Relaxed structures: Au7AgGa2Sb2

One point defect at a time was put into Au7AgGa2Sb2: Sb vacancy; Au vacancy (6-fold site); Au vacancy (10-fold site). The perfect cell has 24 atoms. Its lattice was held, and the atoms relaxed.

Au7AgGa2Sb2 (I4/mmm), relaxed in r2SCAN:
{"group": "I4/mmm", "cell": {"a": 4.006, "c": 31.588}, "sites": [["Ag", "2a", 0, 0, 0], ["Au", "2b", 0, 0, 0.5], ["Au", "4e", 0, 0, 0.299], ["Au", "8g", 0, 0.5, 0.0699], ["Ga", "4e", 0, 0, 0.3771], ["Sb", "4e", 0, 0, 0.212]]}

Au7AgGa2Sb2 (I4/mmm), relaxed in PBEsol:
{"group": "I4/mmm", "cell": {"a": 3.965, "c": 31.453}, "sites": [["Ag", "2a", 0, 0, 0], ["Au", "2b", 0, 0, 0.5], ["Au", "4e", 0, 0, 0.299], ["Au", "8g", 0, 0.5, 0.069], ["Ga", "4e", 0, 0, 0.3771], ["Sb", "4e", 0, 0, 0.212]]}

A neutral Sb vacancy in Au7AgGa2Sb2 (I4/mmm), 24-atom cell, relaxed in r2SCAN:
23
Lattice="4.006 4.006 0 4.006 -4.006 0 2.003 2.003 -15.7941" pbc="T T T"
Au 4.006 0 -15.774
Au 4.006 4.006 -15.781
Au 6.008 0.003 -13.574
Au 4.009 2.002 -13.574
Au 8.009 2.004 -13.574
Au 6.01 4.003 -13.574
Ga 4.006 0 -11.861
Ga 4.006 4.006 -11.877
Au 4.006 0 -9.422
Au 4.006 4.006 -9.431
Sb 6.009 2.003 -9.082
Sb 4.006 0 -6.733
Sb 4.006 4.006 -6.741
Au 2.003 2.003 -6.418
Au 6.009 2.003 -6.333
Ga 2.003 2.003 -3.91
Ga 6.009 2.003 -3.894
Au 4.006 -2.004 -2.204
Au 2.002 0 -2.204
Au 6.01 0 -2.204
Au 4.006 2.004 -2.204
Ag 4.006 0 -0.013
Ag 4.006 4.006 -0.005

A neutral Sb vacancy in Au7AgGa2Sb2 (I4/mmm), 24-atom cell, relaxed in PBEsol:
23
Lattice="3.9645 3.9645 0 3.9645 -3.9645 0 1.9823 1.9823 -15.7266" pbc="T T T"
Au 3.965 0 -15.707
Au 3.965 3.965 -15.711
Au 5.946 0.002 -13.541
Au 3.967 1.982 -13.541
Au 7.927 1.983 -13.541
Au 5.947 3.962 -13.541
Ga 3.965 0 -11.813
Ga 3.965 3.965 -11.824
Au 3.965 0 -9.379
Au 3.965 3.965 -9.386
Sb 5.947 1.982 -9.042
Sb 3.965 0 -6.704
Sb 3.965 3.965 -6.708
Au 1.982 1.982 -6.406
Au 5.947 1.982 -6.302
Ga 1.982 1.982 -3.906
Ga 5.947 1.982 -3.873
Au 3.966 -1.983 -2.17
Au 1.982 0.002 -2.17
Au 5.947 -0.002 -2.17
Au 3.963 1.983 -2.17
Ag 3.965 0 -0.008
Ag 3.965 3.965 -0.003

A neutral Au vacancy (6-fold site) in Au7AgGa2Sb2 (I4/mmm), 24-atom cell, relaxed in r2SCAN:
23
Lattice="4.006 4.006 0 4.006 -4.006 0 2.003 2.003 -15.7941" pbc="T T T"
Au 6.013 -0.003 -13.616
Au 4.003 2.007 -13.616
Au 8.015 1.999 -13.616
Au 6.005 4.009 -13.616
Ga 4.006 0 -11.923
Ga 4.006 4.006 -11.918
Au 4.006 0 -9.476
Au 4.006 4.006 -9.466
Sb 6.009 2.003 -9.177
Sb 2.003 2.003 -8.05
Sb 4.006 0 -6.693
Sb 4.006 4.006 -6.68
Au 6.009 2.003 -6.406
Ga 2.003 2.003 -4.103
Ga 6.009 2.003 -3.932
Au 4.017 -2.003 -2.27
Au 2.003 0.011 -2.27
Au 6.009 -0.011 -2.27
Au 3.995 2.003 -2.27
Ag 4.006 0 -0.065
Au 2.003 2.003 -0.054
Ag 4.006 4.006 -0.069
Au 6.009 2.003 -0.008

A neutral Au vacancy (6-fold site) in Au7AgGa2Sb2 (I4/mmm), 24-atom cell, relaxed in PBEsol:
23
Lattice="3.9645 3.9645 0 3.9645 -3.9645 0 1.9823 1.9823 -15.7266" pbc="T T T"
Au 5.95 -0.002 -13.579
Au 3.963 1.985 -13.579
Au 7.931 1.979 -13.579
Au 5.944 3.966 -13.579
Ga 3.965 0 -11.861
Ga 3.965 3.965 -11.854
Au 3.965 0 -9.407
Au 3.965 3.965 -9.397
Sb 5.947 1.982 -9.108
Sb 1.982 1.982 -8.165
Sb 3.965 0 -6.633
Sb 3.965 3.965 -6.62
Au 5.947 1.982 -6.364
Ga 1.982 1.982 -4.145
Ga 5.947 1.982 -3.901
Au 3.981 -1.983 -2.238
Au 1.982 0.016 -2.238
Au 5.947 -0.016 -2.238
Au 3.948 1.983 -2.238
Ag 3.965 0 -0.062
Ag 3.965 3.965 -0.062
Au 1.982 1.982 -0.048
Au 5.947 1.982 -0.022

A neutral Au vacancy (10-fold site) in Au7AgGa2Sb2 (I4/mmm), 24-atom cell, relaxed in r2SCAN:
23
Lattice="4.006 4.006 0 4.006 -4.006 0 2.003 2.003 -15.7941" pbc="T T T"
Au 4.021 -0.002 -15.745
Au 7.997 0.002 -15.745
Ag 6.008 2.072 -15.74
Ag 6.01 5.941 -15.74
Au 6.009 0 -13.655
Au 4.006 2.003 -13.584
Au 8.012 2.003 -13.584
Ga 4.054 0.001 -11.968
Ga 7.964 -0.001 -11.968
Au 3.971 0.001 -9.483
Au 4.041 4.005 -9.483
Sb 6.009 -1.975 -9.107
Sb 6.009 1.975 -9.107
Sb 4.001 0.001 -6.717
Sb 4.011 4.005 -6.717
Au 6.009 -1.997 -6.346
Au 6.01 1.997 -6.346
Ga 2.036 2.006 -3.869
Ga 5.976 2 -3.869
Au 4.006 -2.003 -2.264
Au 4.006 2.003 -2.195
Au 2.003 0 -2.139
Au 6.009 0 -2.139

A neutral Au vacancy (10-fold site) in Au7AgGa2Sb2 (I4/mmm), 24-atom cell, relaxed in PBEsol:
23
Lattice="3.9645 3.9645 0 3.9645 -3.9645 0 1.9823 1.9823 -15.7266" pbc="T T T"
Au 3.971 -0.001 -15.676
Au 7.922 0.001 -15.676
Ag 5.946 2.039 -15.673
Ag 5.948 5.89 -15.673
Au 5.947 0 -13.612
Au 3.965 1.982 -13.561
Au 7.929 1.982 -13.561
Ga 3.986 0 -11.937
Ga 7.908 0 -11.937
Au 3.921 0.001 -9.459
Au 4.008 3.963 -9.459
Sb 5.946 -1.945 -9.063
Sb 5.948 1.945 -9.063
Sb 3.953 0.003 -6.704
Sb 3.976 3.961 -6.704
Au 5.943 -1.971 -6.312
Au 5.95 1.971 -6.312
Ga 2.006 1.986 -3.845
Ga 5.923 1.979 -3.845
Au 3.965 -1.982 -2.181
Au 1.982 0 -2.117
Au 5.947 0 -2.115
Au 3.965 1.982 -2.139
